Relaxed structures: AgMnSnSe4

One point defect at a time was put into AgMnSnSe4: Mn vacancy; Se vacancy (next to 1 Ag, 1 Mn and 2 Sn); Sn interstitial. The perfect cell has 28 atoms. Its lattice was held, and the atoms relaxed.

A neutral Mn vacancy in AgMnSnSe4 (Imma), 28-atom cell, spin-polarized, relaxed in PBEsol:
{"group": "P2/m", "cell": {"a": 7.502, "b": 7.798, "c": 10.946, "beta": 90.0}, "sites": [["Ag", "2m", 0.2653, 0, 0.6106], ["Ag", "2n", 0.2177, 0.5, 0.8952], ["Mn", "1a", 0, 0, 0], ["Mn", "1f", 0, 0.5, 0.5], ["Mn", "1h", 0.5, 0.5, 0.5], ["Se", "2m", 0.0029, 0, 0.7748], ["Se", "2m", 0.4999, 0, 0.2241], ["Se", "2n", 0.0058, 0.5, 0.2797], ["Se", "2n", 0.4894, 0.5, 0.7274], ["Se", "4o", 0.2407, 0.2151, 0.9995], ["Se", "4o", 0.2488, 0.2872, 0.4947], ["Sn", "4o", 0.2577, 0.2485, 0.2418]]}

A neutral Se vacancy (next to 1 Ag, 1 Mn and 2 Sn) in AgMnSnSe4 (Imma), 28-atom cell, spin-polarized, relaxed in PBEsol:
27
Lattice="-7.5019 0 0 0 -7.7981 0 0 0 10.9464" pbc="T T T"
Sn -7.46 -7.784 0.03
Sn -7.46 -3.914 0.03
Se -1.835 -1.95 0.244
Se -5.58 -1.95 0.326
Ag -3.81 -5.849 1.552
Se -3.763 -3.557 2.654
Mn -1.806 -1.95 2.696
Se -3.763 -0.342 2.654
Se -0.044 -3.677 2.797
Mn -5.67 -1.95 2.788
Se -0.044 -0.222 2.797
Ag -1.225 -5.849 4.654
Se -1.767 -1.95 5.119
Se -5.354 -1.95 5.215
Sn -3.528 -7.597 5.325
Sn -3.528 -4.1 5.325
Se -5.73 -5.849 5.673
Ag -7.334 -1.95 6.86
Se -3.702 -7.499 8.073
Mn -5.604 -5.849 8.112
Se -3.702 -4.198 8.073
Se -7.483 -7.525 8.191
Se -7.483 -4.172 8.191
Mn -1.843 -5.849 8.372
Ag -3.74 -1.95 9.378
Se -5.565 -5.849 10.57
Se -1.843 -5.849 10.834

A neutral Sn interstitial in AgMnSnSe4 (Imma), 28-atom cell, spin-polarized, relaxed in PBEsol:
29
Lattice="-7.5019 0 0 0 -7.7981 0 0 0 10.9464" pbc="T T T"
Sn -0.154 -3.942 0.069
Sn -0.139 -0.111 0.147
Se -5.648 -2.04 0.194
Se -2.102 -2.029 0.302
Ag -3.871 -5.942 1.575
Se -0.135 -3.67 2.745
Se -3.856 -3.724 2.817
Mn -5.715 -2.042 2.79
Mn -2.036 -2.047 2.778
Se -3.857 -0.356 2.83
Se -0.145 -0.369 2.801
Ag -0.109 -5.853 3.947
Se -1.922 -2.1 5.257
Se -5.803 -2.097 5.401
Sn -3.856 -4.047 5.526
Sn -3.839 -0.149 5.539
Ag -0.13 -0.241 5.716
Se -5.753 -5.978 5.847
Se -1.949 -5.958 5.863
Mn -5.72 -5.932 8.332
Mn -2.001 -5.93 8.315
Se -3.88 -4.212 8.32
Se -0.257 -4.039 8.287
Sn -5.707 -2.058 8.329
Se -3.72 -0.022 8.292
Se -0.088 -7.663 8.354
Ag -2.022 -2.057 8.352
Se -2.008 -5.928 10.74
Se -5.774 -5.919 10.781
